Relaxed structures: Nb8Fe

Films of Nb8Fe with (001) faces were cut to different thicknesses. Each has the bulk's composition, and bare surfaces. Indices refer to the conventional cell of the ordered crystal (Fmmm). On the cubic axes of the simpler crystal in which Fe and Nb aren't told apart, (001) is of the type {110}. The in-plane lattice was held at the bulk's, and all atoms relaxed.

Nb8Fe (Fmmm), relaxed in PBEsol:
{"group": "Fmmm", "cell": {"a": 4.529, "b": 9.69, "c": 13.647}, "sites": [["Fe", "4a", 0, 0, 0], ["Nb", "8h", 0, 0.1607, 0.5], ["Nb", "8i", 0, 0, 0.3364], ["Nb", "16m", 0, 0.1633, 0.1629]]}

The (001) surface of Nb8Fe (Fmmm), 6.8 Å film, spin-polarized, relaxed in PBEsol:
9
Lattice="4.5289 0 0 -2.2645 4.8448 0 0 0 17.4657" pbc="T T F"
Nb 0 0 6.503
Nb 2.264 1.578 6.567
Nb 0 3.267 6.567
Fe 2.264 0 8.733
Nb 0 1.539 8.733
Nb 2.264 3.306 8.733
Nb 2.264 1.578 10.898
Nb 0 3.267 10.898
Nb 0 0 10.963

The (001) surface of Nb8Fe (Fmmm), 13.6 Å film, relaxed in PBEsol:
18
Lattice="4.5289 0 0 -2.2645 4.8448 0 0 0 24.2894" pbc="T T F"
Nb 0 0 6.511
Nb 2.264 1.568 6.594
Nb 0 3.277 6.594
Fe 2.264 0 8.694
Nb 0 1.549 8.719
Nb 2.264 3.296 8.719
Nb 0 0 10.968
Nb 2.264 1.587 10.964
Nb 0 3.258 10.964
Nb 2.264 0 13.322
Nb 0 1.587 13.325
Nb 2.264 3.258 13.325
Fe 0 0 15.595
Nb 2.264 1.549 15.57
Nb 0 3.296 15.57
Nb 0 1.568 17.696
Nb 2.264 3.277 17.696
Nb 2.264 0 17.778

The (001) surface of Nb8Fe (Fmmm), 20.5 Å film, relaxed in PBEsol:
27
Lattice="4.5289 0 0 -2.2645 4.8448 0 0 0 31.1131" pbc="T T F"
Nb 0 0 6.516
Nb 2.264 1.569 6.599
Nb 0 3.276 6.599
Fe 2.264 0 8.694
Nb 0 1.551 8.722
Nb 2.264 3.293 8.722
Nb 0 0 10.963
Nb 2.264 1.591 10.969
Nb 0 3.254 10.969
Nb 2.264 0 13.32
Nb 0 1.579 13.336
Nb 2.264 3.266 13.336
Fe 0 0 15.557
Nb 2.264 1.557 15.557
Nb 0 3.287 15.557
Nb 2.264 0 17.793
Nb 0 1.579 17.778
Nb 2.264 3.266 17.778
Nb 2.264 1.591 20.144
Nb 0 3.254 20.144
Nb 0 0 20.15
Fe 2.264 0 22.419
Nb 0 1.551 22.391
Nb 2.264 3.293 22.391
Nb 2.264 1.569 24.514
Nb 0 3.276 24.514
Nb 0 0 24.597
